Crystal record: CaYScO4 (I4mm)

This crystal was built from CaYAlO4 (I4mm) by replacing Al by Sc.

How was it computed?
We optimised the atoms and lattice with plane-wave PBE in VASP, keeping the symmetry. We then ran mBJ (VASP) on the result. For comparison we relaxed it with the machine-learned potential MACE-MPA-0.

Computing times, on virtual CPUs of a shared server
Method | k-points | One run
PBE (VASP) | 7×7×7 | 94 s on 1 CPU
mBJ (VASP) | 7×7×7 | 4.8 min on 1 CPU
MACE-MPA-0 | n/a | under 1 s on 1 CPU
One run is the wall time to compute the 7-atom cell from scratch, at fixed geometry with those k-points, plus any analysis of its bands, orbitals and charges, which differs between methods.

A machine-learned potential finds that this structure, once disturbed, distorts and gains at least 147 meV per atom.

What does the calculation predict?
Band gap (eV): PBE gives 3.47, mBJ gives 4.74
Formation energy (eV/atom): PBE gives −3.200, MACE-MPA-0 gives −3.331
Volume per atom (Å³): PBE gives 13.63, MACE-MPA-0 gives 13.65
Harmonic-mean electron mass (m_e): PBE gives 0.428, mBJ gives 0.816
Harmonic-mean hole mass (m_e): PBE gives 1.38, mBJ gives 1.69

In PBE the gap is indirect; the valence edge is mainly O p.

What is known of its stability?
At 0 K, PBE finds a vibration that is very soft or unstable.

Where are the atoms?
The crystal is tetragonal (I4mm). Its primitive cell in extended XYZ format, in Å:
7
Lattice="-3.985 0 0 0 3.985 0 1.9925 -1.9925 -6.0072" pbc="T T T"
O 0 0 -2.101
O -1.992 1.992 -3.817
O -1.992 0 -0.152
O 0 1.992 -0.152
Sc -1.992 1.992 -5.933
Ca 0 0 -4.212
Y -1.992 1.992 -1.655

Sc has 6 O at 2.01 to 2.18 Å.